NbVCl6 (Fm-3m)

NbVCl6 was derived from NbVF6 (R-3) by replacing F by Cl.

Method
VASP relaxed the cell in r2SCAN, with PBE PAW potentials (Cl, V_sv, Nb_sv), a 520 eV cutoff, Gaussian smearing of 0.1 eV. A copy was also relaxed with PBEsol (Quantum ESPRESSO) and LDA+U (GPAW; U = 3.25 eV on V 3d).

Computing times, on virtual CPUs of a shared AMD EPYC server
Method | k-points | One run
r2SCAN (VASP) | 6×6×6 | not given
r2SCAN (GPAW) | 6×6×6 | 5.8 min on 8 CPUs
PBEsol (Quantum ESPRESSO) | 6×6×6 | not given
LDA+U (GPAW) | 6×6×6 | 2.3 min on 8 CPUs
SCAN (GPAW) | 6×6×6 | 14 min on 6 CPUs
MS0 (VASP) | 6×6×6 | not given
PBEsol+DMFT (w2dynamics) | 6×6×6 | not given
One run is the wall time to compute the 8-atom cell from scratch, at fixed geometry with those k-points, plus any analysis of its bands, orbitals and charges, which differs between methods. DMFT's k-points and times are for primitive cells, which can have fewer atoms, and one run covers its bands and all the iterations of its loop.

A machine-learned potential finds that this structure, once disturbed, distorts and gains at least 97 meV per atom. r2SCAN tends to overstate a metal's moments. r2SCAN often misses the gap of magnetic compounds like this one. The density of states is a broadened average over interpolated bands, and can be 20% or more from the value at the Fermi level itself. The spins were started parallel, and another order may lie lower.

Structure
The crystal is cubic (Fm-3m). Its primitive cell in POSCAR format:
NbVCl6
1.0
3.4349 1.9831 5.6091
-3.4349 1.9831 5.6091
0 -3.9662 5.6091
Cl V Nb
6 1 1
Direct
0.2474 0.2474 0.7526
0.7526 0.7526 0.2474
0.2474 0.7526 0.2474
0.7526 0.2474 0.7526
0.7526 0.2474 0.2474
0.2474 0.7526 0.7526
0.5 0.5 0.5
0 0 0

Properties
Property | Method and value
Formation energy (eV/atom) | r2SCAN gives −1.406, PBEsol gives −1.144
Spin moment per atom (μB) | r2SCAN gives 0.25, PBEsol gives 0.24, LDA+U gives 0.25
Volume per atom (Å³) | r2SCAN gives 28.66, PBEsol gives 26.97, LDA+U gives 27.34
Density of states at E_F (states/eV per atom) | r2SCAN gives 0.54, PBEsol gives 0.57, LDA+U gives 0.46

It has no band gap in r2SCAN, and the states at the Fermi level are mainly Nb d. The hybrid HSE06 in the program VASP has no result, as it failed a test of convergence. Dynamical mean-field theory (PBEsol+DMFT in w2dynamics; U = 3.1 eV and J = 0.48 eV on Nb d; U = 5.8 eV and J = 0.64 eV on V d; a static U of 4 eV on Cl p) describes the paramagnet at 600 K. Such results depend on U and J, and some true Mott insulators stay metals. The paramagnet is a bad metal, in which d electrons of V and Nb scatter too strongly to form quasiparticles, so it has no mass enhancement. It has unscreened d moments of up to 2.9 μB.